Relaxed structures: C10H10AuN2S8

In C10H10AuN2S8, every S atom was replaced by O, Se or Te. Each began in the structure of C10H10AuN2S8, and the atoms and the lattice relaxed within its symmetry.

C10H10AuN2S8 (P-1), relaxed in rev-vdW-DF2 (CP2K):
{"group": "P-1", "cell": {"a": 7.536, "b": 7.922, "c": 15.116, "alpha": 89.93, "beta": 87.33, "gamma": 65.41}, "sites": [["Au", "2i", 0.2398, 0.8313, 0.9617], ["C", "2i", 0.2029, 0.0317, 0.7765], ["C", "2i", 0.2077, 0.2405, 0.6802], ["C", "2i", 0.2371, 0.5174, 0.0882], ["C", "2i", 0.2383, 0.1483, 0.8359], ["C", "2i", 0.2401, 0.6679, 0.5326], ["C", "2i", 0.2416, 0.5487, 0.6123], ["C", "2i", 0.2738, 0.6342, 0.1471], ["C", "2i", 0.2808, 0.9782, 0.3878], ["C", "2i", 0.2838, 0.4189, 0.2426], ["C", "2i", 0.2904, 0.0929, 0.308], ["H", "2i", 0.1009, 0.7163, 0.4994], ["H", "2i", 0.1243, 0.6291, 0.6618], ["H", "2i", 0.1459, 0.0506, 0.4294], ["H", "2i", 0.1583, 0.1303, 0.2698], ["H", "2i", 0.2613, 0.7897, 0.5562], ["H", "2i", 0.28, 0.8474, 0.363], ["H", "2i", 0.3579, 0.5916, 0.4828], ["H", "2i", 0.3829, 0.4981, 0.6445], ["H", "2i", 0.4077, 0.9441, 0.4291], ["H", "2i", 0.4195, 0.0156, 0.2637], ["N", "2i", 0.186, 0.084, 0.6895], ["N", "2i", 0.2989, 0.5784, 0.2336], ["S", "2i", 0.1857, 0.8275, 0.8096], ["S", "2i", 0.1914, 0.5584, 0.9777], ["S", "2i", 0.1977, 0.3468, 0.5783], ["S", "2i", 0.238, 0.3243, 0.144], ["S", "2i", 0.2532, 0.3341, 0.779], ["S", "2i", 0.2827, 0.1073, 0.9467], ["S", "2i", 0.2981, 0.8343, 0.1131], ["S", "2i", 0.306, 0.3082, 0.3439]]}

C10H10AuN2Se8 (P-1), relaxed in rVV10 (our DFT code):
{"group": "P-1", "cell": {"a": 7.899, "b": 8.203, "c": 15.797, "alpha": 90.35, "beta": 92.67, "gamma": 115.95}, "sites": [["Au", "2i", 0.2368, 0.1679, 0.0419], ["C", "2i", 0.201, 0.9494, 0.2278], ["C", "2i", 0.2062, 0.7542, 0.3255], ["C", "2i", 0.2337, 0.4883, 0.9113], ["C", "2i", 0.2349, 0.4408, 0.3985], ["C", "2i", 0.2427, 0.3259, 0.4725], ["C", "2i", 0.2485, 0.8486, 0.1709], ["C", "2i", 0.2776, 0.3835, 0.8553], ["C", "2i", 0.2783, 0.0192, 0.609], ["C", "2i", 0.2938, 0.5859, 0.7576], ["C", "2i", 0.2956, 0.9121, 0.6845], ["H", "2i", 0.1123, 0.2722, 0.5067], ["H", "2i", 0.1186, 0.3625, 0.3523], ["H", "2i", 0.151, 0.9408, 0.5684], ["H", "2i", 0.1669, 0.861, 0.7199], ["H", "2i", 0.2632, 0.2108, 0.4475], ["H", "2i", 0.2678, 0.1404, 0.6333], ["H", "2i", 0.36, 0.4026, 0.5186], ["H", "2i", 0.368, 0.4968, 0.3661], ["H", "2i", 0.4016, 0.0647, 0.5701], ["H", "2i", 0.4169, 0.9939, 0.7274], ["N", "2i", 0.1786, 0.8974, 0.3108], ["N", "2i", 0.3086, 0.4366, 0.7726], ["Se", "2i", 0.1653, 0.1569, 0.1957], ["Se", "2i", 0.1797, 0.4449, 0.0258], ["Se", "2i", 0.1911, 0.6533, 0.4348], ["Se", "2i", 0.2305, 0.6908, 0.8553], ["Se", "2i", 0.2746, 0.6563, 0.2272], ["Se", "2i", 0.3024, 0.8956, 0.0566], ["Se", "2i", 0.3112, 0.1765, 0.8886], ["Se", "2i", 0.3316, 0.6947, 0.6497]]}

C10H10AuN2Te8 (P-1), unstable to distortion according to a learned potential, relaxed in rVV10 (our DFT code):
{"group": "P-1", "cell": {"a": 8.189, "b": 8.819, "c": 17.175, "alpha": 88.51, "beta": 85.6, "gamma": 64.07}, "sites": [["Au", "2i", 0.2388, 0.8275, 0.9541], ["C", "2i", 0.2177, 0.0644, 0.7708], ["C", "2i", 0.225, 0.2424, 0.6726], ["C", "2i", 0.2347, 0.4987, 0.0876], ["C", "2i", 0.2382, 0.5563, 0.5893], ["C", "2i", 0.2508, 0.6657, 0.5211], ["C", "2i", 0.264, 0.1528, 0.8232], ["C", "2i", 0.2641, 0.9983, 0.3957], ["C", "2i", 0.2727, 0.5943, 0.139], ["C", "2i", 0.2893, 0.4111, 0.2382], ["C", "2i", 0.293, 0.0929, 0.3245], ["H", "2i", 0.1226, 0.6264, 0.6313], ["H", "2i", 0.1266, 0.7178, 0.4896], ["H", "2i", 0.1399, 0.0763, 0.4318], ["H", "2i", 0.1715, 0.1453, 0.2909], ["H", "2i", 0.2498, 0.8874, 0.3757], ["H", "2i", 0.2708, 0.7716, 0.5437], ["H", "2i", 0.3637, 0.5044, 0.6203], ["H", "2i", 0.3661, 0.5957, 0.479], ["H", "2i", 0.38, 0.9527, 0.4325], ["H", "2i", 0.4111, 0.012, 0.2861], ["N", "2i", 0.1984, 0.1117, 0.6934], ["N", "2i", 0.3001, 0.5484, 0.2163], ["Te", "2i", 0.17, 0.8504, 0.8019], ["Te", "2i", 0.1843, 0.5476, 0.9698], ["Te", "2i", 0.2005, 0.334, 0.5566], ["Te", "2i", 0.225, 0.2893, 0.1447], ["Te", "2i", 0.3038, 0.3501, 0.7669], ["Te", "2i", 0.306, 0.1012, 0.9413], ["Te", "2i", 0.3073, 0.8132, 0.1063], ["Te", "2i", 0.3419, 0.3117, 0.3518]]}

C10H10AuN2Te8 (P-1), unstable to distortion according to a learned potential, relaxed in rev-vdW-DF2 (CP2K):
{"group": "P-1", "cell": {"a": 8.155, "b": 8.854, "c": 17.257, "alpha": 88.33, "beta": 86.04, "gamma": 64.09}, "sites": [["Au", "2i", 0.2366, 0.8311, 0.9548], ["C", "2i", 0.2163, 0.0666, 0.7714], ["C", "2i", 0.2258, 0.2427, 0.6732], ["C", "2i", 0.2355, 0.5012, 0.088], ["C", "2i", 0.2366, 0.5567, 0.5888], ["C", "2i", 0.2488, 0.666, 0.5207], ["C", "2i", 0.262, 0.1551, 0.8237], ["C", "2i", 0.2647, 0.9993, 0.3942], ["C", "2i", 0.2718, 0.5971, 0.1396], ["C", "2i", 0.291, 0.4127, 0.2381], ["C", "2i", 0.2936, 0.095, 0.3236], ["H", "2i", 0.1184, 0.6267, 0.6295], ["H", "2i", 0.1253, 0.7144, 0.4875], ["H", "2i", 0.1409, 0.0777, 0.4304], ["H", "2i", 0.17, 0.1486, 0.2902], ["H", "2i", 0.2468, 0.8905, 0.3737], ["H", "2i", 0.265, 0.7739, 0.5434], ["H", "2i", 0.3626, 0.5076, 0.6207], ["H", "2i", 0.3671, 0.5971, 0.4798], ["H", "2i", 0.3832, 0.9502, 0.4306], ["H", "2i", 0.4115, 0.0136, 0.2853], ["N", "2i", 0.1981, 0.1122, 0.6939], ["N", "2i", 0.3001, 0.5514, 0.2168], ["Te", "2i", 0.1674, 0.8535, 0.8037], ["Te", "2i", 0.1848, 0.5514, 0.9697], ["Te", "2i", 0.2041, 0.3314, 0.556], ["Te", "2i", 0.2302, 0.289, 0.1448], ["Te", "2i", 0.3038, 0.8174, 0.1061], ["Te", "2i", 0.3039, 0.1028, 0.9423], ["Te", "2i", 0.3045, 0.3514, 0.767], ["Te", "2i", 0.3454, 0.3121, 0.3524]]}

C10H10AuN2Se8 (P-1), held on the lattice of C10H10AuN2S8, relaxed in r2SCAN+D3(BJ) (our DFT code):
{"group": "P-1", "cell": {"a": 7.517, "b": 7.897, "c": 15.055, "alpha": 89.5, "beta": 86.92, "gamma": 66.07}, "sites": [["Au", "2i", 0.2342, 0.8324, 0.9592], ["C", "2i", 0.1911, 0.0496, 0.7703], ["C", "2i", 0.1922, 0.255, 0.6701], ["C", "2i", 0.2146, 0.577, 0.5994], ["C", "2i", 0.2322, 0.1598, 0.8295], ["C", "2i", 0.2383, 0.6951, 0.5248], ["C", "2i", 0.2424, 0.5051, 0.0905], ["C", "2i", 0.2816, 0.618, 0.1487], ["C", "2i", 0.2876, 0.9576, 0.3938], ["C", "2i", 0.3098, 0.4031, 0.2483], ["C", "2i", 0.3129, 0.0711, 0.3177], ["H", "2i", 0.0868, 0.6528, 0.6431], ["H", "2i", 0.1155, 0.7418, 0.4822], ["H", "2i", 0.1567, 0.0351, 0.4354], ["H", "2i", 0.1812, 0.1258, 0.2805], ["H", "2i", 0.2489, 0.8163, 0.554], ["H", "2i", 0.2724, 0.8374, 0.366], ["H", "2i", 0.3437, 0.5255, 0.6387], ["H", "2i", 0.3701, 0.6218, 0.4831], ["H", "2i", 0.4126, 0.9085, 0.4353], ["H", "2i", 0.4366, 0.9914, 0.2727], ["N", "2i", 0.1676, 0.1033, 0.6841], ["N", "2i", 0.317, 0.5622, 0.2343], ["Se", "2i", 0.1717, 0.8286, 0.8021], ["Se", "2i", 0.18, 0.3579, 0.5583], ["Se", "2i", 0.1822, 0.5504, 0.9734], ["Se", "2i", 0.2487, 0.2945, 0.1481], ["Se", "2i", 0.254, 0.3592, 0.7711], ["Se", "2i", 0.2916, 0.1122, 0.9464], ["Se", "2i", 0.3015, 0.8372, 0.1155], ["Se", "2i", 0.3575, 0.2857, 0.357]]}

C10H10AuN2Se8 (P-1), held on the lattice of C10H10AuN2S8, relaxed in rVV10 (our DFT code):
{"group": "P-1", "cell": {"a": 7.583, "b": 7.91, "c": 15.031, "alpha": 90.3, "beta": 92.05, "gamma": 114.92}, "sites": [["Au", "2i", 0.2321, 0.1667, 0.0412], ["C", "2i", 0.1808, 0.9448, 0.2317], ["C", "2i", 0.1847, 0.7424, 0.333], ["C", "2i", 0.212, 0.4231, 0.4048], ["C", "2i", 0.2291, 0.8381, 0.1723], ["C", "2i", 0.2362, 0.3057, 0.4789], ["C", "2i", 0.2424, 0.4951, 0.9077], ["C", "2i", 0.2871, 0.0409, 0.6038], ["C", "2i", 0.2875, 0.3845, 0.8495], ["C", "2i", 0.3155, 0.9284, 0.6789], ["C", "2i", 0.3196, 0.5993, 0.7488], ["H", "2i", 0.0807, 0.3455, 0.3627], ["H", "2i", 0.114, 0.2581, 0.5234], ["H", "2i", 0.1578, 0.9588, 0.5614], ["H", "2i", 0.1812, 0.8636, 0.7154], ["H", "2i", 0.2442, 0.1825, 0.4486], ["H", "2i", 0.2656, 0.1579, 0.6334], ["H", "2i", 0.3396, 0.4739, 0.363], ["H", "2i", 0.3702, 0.3815, 0.5197], ["H", "2i", 0.4142, 0.0984, 0.5622], ["H", "2i", 0.4351, 0.014, 0.7253], ["N", "2i", 0.1553, 0.8914, 0.3186], ["N", "2i", 0.328, 0.4409, 0.7634], ["Se", "2i", 0.1532, 0.164, 0.2006], ["Se", "2i", 0.1788, 0.4525, 0.0268], ["Se", "2i", 0.1832, 0.6486, 0.4474], ["Se", "2i", 0.2474, 0.7069, 0.8498], ["Se", "2i", 0.2553, 0.6391, 0.2307], ["Se", "2i", 0.2978, 0.8871, 0.0543], ["Se", "2i", 0.3162, 0.168, 0.8827], ["Se", "2i", 0.3782, 0.7201, 0.6395]]}

C10H10AuN2Se8 (P-1), held on the lattice of C10H10AuN2S8, relaxed in rev-vdW-DF2 (CP2K):
{"group": "P-1", "cell": {"a": 7.558, "b": 7.924, "c": 15.102, "alpha": 89.93, "beta": 87.29, "gamma": 65.14}, "sites": [["Au", "2i", 0.2311, 0.8357, 0.9597], ["C", "2i", 0.1838, 0.0553, 0.77], ["C", "2i", 0.1872, 0.258, 0.6684], ["C", "2i", 0.2105, 0.579, 0.5971], ["C", "2i", 0.2301, 0.1631, 0.8287], ["C", "2i", 0.2352, 0.6978, 0.5234], ["C", "2i", 0.2403, 0.5073, 0.0919], ["C", "2i", 0.2815, 0.6194, 0.1501], ["C", "2i", 0.2901, 0.9564, 0.3938], ["C", "2i", 0.3131, 0.4041, 0.2504], ["C", "2i", 0.317, 0.0709, 0.3188], ["H", "2i", 0.0782, 0.6561, 0.6398], ["H", "2i", 0.1137, 0.7444, 0.4785], ["H", "2i", 0.1579, 0.0366, 0.4359], ["H", "2i", 0.1823, 0.1322, 0.2821], ["H", "2i", 0.2409, 0.8216, 0.5542], ["H", "2i", 0.2727, 0.8372, 0.364], ["H", "2i", 0.3398, 0.5266, 0.6379], ["H", "2i", 0.3718, 0.6235, 0.4829], ["H", "2i", 0.4174, 0.9019, 0.4355], ["H", "2i", 0.441, 0.9884, 0.273], ["N", "2i", 0.1592, 0.1078, 0.683], ["N", "2i", 0.3196, 0.5639, 0.2363], ["Se", "2i", 0.1569, 0.836, 0.802], ["Se", "2i", 0.1783, 0.5501, 0.9732], ["Se", "2i", 0.1806, 0.3548, 0.5542], ["Se", "2i", 0.248, 0.2936, 0.1493], ["Se", "2i", 0.2568, 0.362, 0.7699], ["Se", "2i", 0.2988, 0.1136, 0.9463], ["Se", "2i", 0.3122, 0.8349, 0.1162], ["Se", "2i", 0.3695, 0.2837, 0.3597]]}
